Relaxed structures: Cd4Hg2SSe5

One point defect at a time was put into Cd4Hg2SSe5: Cd vacancy (site 1 of 2); Hg vacancy (site 2 of 2); F interstitial. The perfect cell has 24 atoms. Its lattice was held, and the atoms relaxed.

Cd4Hg2SSe5 (R3), relaxed in r2SCAN:
{"group": "R3", "cell": {"a": 7.48, "c": 21.153}, "sites": [["Cd", "3a", 0, 0, 0.6706], ["Cd", "9b", 0.0132, 0.6712, 0.4985], ["Hg", "3a", 0, 0, 0.0042], ["Hg", "3a", 0, 0, 0.3299], ["S", "3a", 0, 0, 0.7915], ["Se", "3a", 0, 0, 0.1295], ["Se", "3a", 0, 0, 0.4574], ["Se", "9b", 0.0016, 0.6622, 0.2911]]}

Cd4Hg2SSe5 (R3), relaxed in PBEsol:
{"group": "R3", "cell": {"a": 7.416, "c": 20.976}, "sites": [["Cd", "3a", 0, 0, 0.3293], ["Cd", "9b", 0.0047, 0.68, 0.1682], ["Hg", "3a", 0, 0, 0.6702], ["Hg", "3a", 0, 0, 0.9959], ["S", "3a", 0, 0, 0.2084], ["Se", "3a", 0, 0, 0.5428], ["Se", "3a", 0, 0, 0.8704], ["Se", "9b", 0.0061, 0.6711, 0.0422]]}

Cd4Hg2SSe5 (R3), relaxed in r2SCAN+D3(BJ)-ATM:
{"group": "R3", "cell": {"a": 7.447, "c": 21.071}, "sites": [["Cd", "3a", 0, 0, 0.6706], ["Cd", "9b", 0.0136, 0.6718, 0.4985], ["Hg", "3a", 0, 0, 0.0047], ["Hg", "3a", 0, 0, 0.3295], ["S", "3a", 0, 0, 0.7915], ["Se", "3a", 0, 0, 0.1299], ["Se", "3a", 0, 0, 0.457], ["Se", "9b", 0.0015, 0.6617, 0.291]]}

A neutral Cd vacancy (site 1 of 2) in Cd4Hg2SSe5 (R3), 24-atom cell, relaxed in r2SCAN:
23
Lattice="-3.7399 6.4777 0 3.7399 6.4777 0 0 -4.3185 -14.1021" pbc="T T T"
Cd -0.074 4.343 -14.047
Se -0.008 -0.003 -11.479
S -0.022 4.327 -11.471
Se -0.005 8.652 -11.458
Cd 1.194 2.228 -10.628
Cd -2.432 4.329 -10.579
Cd 1.202 6.418 -10.619
Se 1.226 2.151 -7.952
Se -2.482 4.314 -7.91
Se 1.235 6.453 -7.936
Cd -0.012 -0.007 -6.903
Hg -0.01 8.623 -6.87
Hg 0.017 4.296 -6.817
S -0.016 -0.011 -4.406
Se -0.124 8.627 -4.29
Se 0.035 4.237 -4.246
Cd -2.56 4.388 -3.631
Cd 1.33 6.496 -3.625
Se 1.321 2.175 -1.166
Se -2.495 4.328 -0.894
Se 1.264 6.526 -0.889
Hg 0.094 0.151 -0.058
Hg 0.09 4.214 -0.093

A neutral Cd vacancy (site 1 of 2) in Cd4Hg2SSe5 (R3), 24-atom cell, relaxed in PBEsol:
23
Lattice="-3.7079 6.4222 0 3.7079 6.4222 0 0 -4.2815 -13.984" pbc="T T T"
Cd -0.078 4.31 -13.932
Se -0.005 -0.003 -11.388
S -0.021 4.291 -11.377
Se -0.002 8.581 -11.372
Cd 1.186 2.211 -10.536
Cd -2.408 4.293 -10.484
Cd 1.192 6.365 -10.526
Se 1.214 2.128 -7.88
Se 1.221 6.397 -7.861
Se -2.462 4.273 -7.834
Cd -0.014 -0.011 -6.834
Hg 0.013 4.258 -6.758
Hg -0.013 8.547 -6.806
S -0.008 0.003 -4.355
Se 0.046 4.177 -4.196
Se -0.152 8.551 -4.236
Cd -2.536 4.343 -3.611
Cd 1.312 6.438 -3.605
Se 1.314 2.164 -1.19
Se -2.468 4.293 -0.893
Se 1.256 6.475 -0.888
Hg 0.098 0.151 -0.071
Hg 0.094 4.185 -0.096

A neutral Cd vacancy (site 1 of 2) in Cd4Hg2SSe5 (R3), 24-atom cell, relaxed in r2SCAN+D3(BJ)-ATM:
23
Lattice="-3.7234 6.4491 0 3.7234 6.4491 0 0 -4.2994 -14.0475" pbc="T T T"
Cd -0.084 4.326 -14.002
Se -0.009 -0.006 -11.441
S -0.029 4.311 -11.434
Se -0.003 8.617 -11.419
Cd 1.187 2.22 -10.6
Cd 1.194 6.39 -10.576
Cd -2.422 4.311 -10.524
Se 1.22 2.14 -7.933
Se -2.471 4.294 -7.866
Se 1.229 6.422 -7.901
Cd -0.01 -0.001 -6.866
Hg 0.023 4.269 -6.778
Hg -0.019 8.58 -6.833
S 0.002 0.017 -4.374
Se -0.149 8.587 -4.259
Se 0.049 4.195 -4.213
Cd -2.549 4.367 -3.622
Cd 1.326 6.467 -3.612
Se 1.315 2.165 -1.203
Se -2.482 4.309 -0.893
Se 1.258 6.498 -0.884
Hg 0.1 0.158 -0.064
Hg 0.097 4.186 -0.097

A neutral Hg vacancy (site 2 of 2) in Cd4Hg2SSe5 (R3), 24-atom cell, spin-polarized, relaxed in r2SCAN:
23
Lattice="-3.7399 6.4777 0 3.7399 6.4777 0 0 -4.3185 -14.1021" pbc="T T T"
Hg 0 0 -14.052
Cd 0 4.318 -14.036
Hg 0 8.637 -14.032
S 0 4.318 -11.47
Se 0 0 -11.383
Se 0 8.637 -11.365
Cd 1.188 2.247 -10.483
Cd -2.388 4.326 -10.483
Cd 1.2 6.383 -10.483
Se 1.152 2.29 -7.837
Se -2.332 4.335 -7.837
Se 1.181 6.33 -7.837
Hg 0 8.637 -7.261
Cd 0 0 -7.052
Se 0 4.318 -4.516
Se 0 8.637 -4.455
S 0 0 -4.438
Cd 1.199 2.133 -3.654
Cd -2.492 4.374 -3.654
Cd 1.294 6.449 -3.654
Se 1.257 2.155 -0.927
Se -2.502 4.311 -0.927
Se 1.245 6.489 -0.927

A neutral Hg vacancy (site 2 of 2) in Cd4Hg2SSe5 (R3), 24-atom cell, spin-polarized, relaxed in PBEsol:
23
Lattice="-3.7079 6.4222 0 3.7079 6.4222 0 0 -4.2815 -13.984" pbc="T T T"
Hg 0 0 -13.935
Cd 0 4.281 -13.906
Hg 0 8.563 -13.915
S 0 4.281 -11.364
Se 0 0 -11.285
Se 0 8.563 -11.268
Cd 1.18 2.226 -10.38
Cd -2.37 4.288 -10.38
Cd 1.191 6.331 -10.38
Se 1.131 2.296 -7.755
Se -2.285 4.295 -7.755
Se 1.154 6.254 -7.755
Hg 0 8.563 -7.184
Cd 0 0 -7.007
Se 0 4.281 -4.567
S 0 0 -4.403
Se 0 8.563 -4.41
Cd 1.168 2.137 -3.634
Cd -2.442 4.342 -3.634
Cd 1.273 6.366 -3.634
Se 1.247 2.137 -0.922
Se -2.48 4.274 -0.922
Se 1.233 6.433 -0.922

A neutral Hg vacancy (site 2 of 2) in Cd4Hg2SSe5 (R3), 24-atom cell, spin-polarized, relaxed in r2SCAN+D3(BJ)-ATM:
23
Lattice="-3.7234 6.4491 0 3.7234 6.4491 0 0 -4.2994 -14.0475" pbc="T T T"
Hg 0 0 -13.984
Cd 0 4.299 -13.992
Hg 0 8.599 -13.974
S 0 4.299 -11.434
Se 0 0 -11.326
Se 0 8.599 -11.315
Cd 1.181 2.243 -10.431
Cd -2.372 4.304 -10.431
Cd 1.19 6.351 -10.431
Se 1.135 2.304 -7.792
Se -2.295 4.314 -7.792
Se 1.16 6.28 -7.792
Hg 0 8.599 -7.227
Cd 0 0 -7.032
Se 0 4.299 -4.551
S 0 0 -4.424
Se 0 8.599 -4.433
Cd 1.184 2.133 -3.647
Cd -2.468 4.357 -3.647
Cd 1.284 6.408 -3.647
Se 1.248 2.148 -0.93
Se -2.487 4.295 -0.93
Se 1.239 6.456 -0.93

A neutral F interstitial in Cd4Hg2SSe5 (R3), 24-atom cell, relaxed in r2SCAN:
25
Lattice="-3.7399 6.4777 0 3.7399 6.4777 0 0 -4.3185 -14.1021" pbc="T T T"
Hg 0.012 -0.017 -14.071
Hg 3.709 2.171 -13.99
Cd 0.018 4.36 -13.974
Se 0.116 -0.208 -11.465
S 0.099 4.495 -11.472
Se -0.25 8.636 -11.402
Cd 0.889 2.216 -10.574
Cd -2.272 4.07 -10.573
Cd 1.359 6.655 -10.592
F -1.268 2.147 -9.825
Se 1.295 2.134 -7.88
Se -2.518 4.414 -7.881
Se 1.253 6.395 -7.888
Hg 0.097 8.633 -7.111
Hg -0.03 4.24 -6.997
Cd -0.032 0.061 -6.917
S -0.014 0.011 -4.362
Se 0.006 8.647 -4.398
Se -0.002 4.312 -4.32
Cd -2.547 4.385 -3.551
Cd 1.233 2.084 -3.547
Cd 1.303 6.499 -3.545
Se 1.285 2.119 -0.89
Se -2.509 4.342 -0.893
Se 1.214 6.511 -0.889

A neutral F interstitial in Cd4Hg2SSe5 (R3), 24-atom cell, relaxed in PBEsol:
25
Lattice="-3.7079 6.4222 0 3.7079 6.4222 0 0 -4.2815 -13.984" pbc="T T T"
Hg 0.008 -0.021 -13.962
Hg 3.675 2.148 -13.878
Cd 0.015 4.318 -13.86
Se 0.11 -0.199 -11.37
S 0.094 4.445 -11.377
Se -0.233 8.56 -11.303
Cd 0.895 2.194 -10.492
Cd -2.257 4.045 -10.483
Cd 1.34 6.578 -10.509
F -1.253 2.128 -9.701
Se 1.278 2.123 -7.822
Se -2.492 4.376 -7.818
Se 1.245 6.353 -7.829
Hg 0.081 8.565 -7.045
Cd -0.028 0.059 -6.864
Hg -0.021 4.223 -6.937
Se 0.007 8.572 -4.362
S -0.013 0.01 -4.329
Se -0.001 4.275 -4.283
Cd 1.222 2.063 -3.516
Cd -2.526 4.349 -3.521
Cd 1.296 6.442 -3.514
Se 1.271 2.099 -0.881
Se -2.49 4.302 -0.885
Se 1.203 6.453 -0.88

A neutral F interstitial in Cd4Hg2SSe5 (R3), 24-atom cell, relaxed in r2SCAN+D3(BJ)-ATM:
25
Lattice="-3.7234 6.4491 0 3.7234 6.4491 0 0 -4.2994 -14.0475" pbc="T T T"
Hg 0.01 -0.014 -14.021
Hg 3.695 2.163 -13.934
Cd 0.018 4.341 -13.918
Se 0.115 -0.207 -11.423
S 0.099 4.475 -11.425
Se -0.25 8.597 -11.354
Cd 0.885 2.204 -10.532
Cd -2.265 4.054 -10.532
Cd 1.352 6.622 -10.55
F -1.264 2.137 -9.766
Se 1.296 2.122 -7.852
Se -2.509 4.403 -7.853
Se 1.247 6.356 -7.859
Hg 0.109 8.593 -7.094
Hg -0.034 4.21 -6.967
Cd -0.035 0.067 -6.889
Se 0.006 8.61 -4.389
S -0.015 0.012 -4.345
Se -0.002 4.293 -4.3
Cd 1.23 2.075 -3.534
Cd -2.538 4.365 -3.539
Cd 1.296 6.473 -3.533
Se 1.281 2.111 -0.887
Se -2.5 4.324 -0.891
Se 1.21 6.486 -0.887
